Computed properties of Hf2Ti2MoN5 (R3m)

This crystal was modelled from Hf2Ti2NbN5 (R3m; itself made from TiN by substitution) by replacing Nb by Mo.

Method
PBE: plane-wave DFT (VASP), gave the structure
SevenNet-0: machine-learned potential, relaxed for itself

Computing times, on virtual CPUs of a shared server
Method | k-points | One run
PBE (VASP) | 11×11×11 | 3.6 min on 4 CPUs
TPSS (VASP) | 11×11×11 | 3.7 min on 12 CPUs
SevenNet-0 | n/a | under 1 s on 1 CPU
One run is the wall time to compute the 10-atom cell from scratch, at fixed geometry with those k-points, plus any analysis of its bands, orbitals and charges, which differs between methods.

A machine-learned potential finds that this structure, once disturbed, distorts and gains at least 10 meV per atom. The density of states is a broadened average over interpolated bands, and can be 20% or more from the value at the Fermi level itself.

Properties
Property | PBE | SevenNet-0
Formation energy (eV/atom) | −1.398 | −1.453
Volume per atom (Å³) | 10.56 | 10.53
Bulk modulus (GPa) | n/a | 245
Density of states at E_F (states/eV per atom) | 0.44 | n/a

It has no band gap in PBE, and the states at the Fermi level are mainly Ti d and Mo d. Local-orbital LDA in the program SIESTA disagrees on the formation energy, giving −2.062 eV/atom.

Stability
At 0 K, SevenNet-0 finds it unstable, with imaginary vibration in a supercell of 40 atoms (down to 126i cm⁻¹).

Structure
data_Hf2Ti2MoN5
_symmetry_space_group_name_H-M 'R3m'
_symmetry_Int_Tables_number 160
_cell_length_a 3.104
_cell_length_b 3.104
_cell_length_c 37.969
_cell_angle_alpha 90
_cell_angle_beta 90
_cell_angle_gamma 120
loop_
_atom_site_label
_atom_site_fract_x
_atom_site_fract_y
_atom_site_fract_z
N1 0 0 0.2979
N2 0 0 0.8971
N3 0 0 0.5014
N4 0 0 0.1039
N5 0 0 0.7001
Ti1 0 0 0.1988
Ti2 0 0 0.803
Mo1 0 0 0.5971
Hf1 0 0 0.9982
Hf2 0 0 0.4026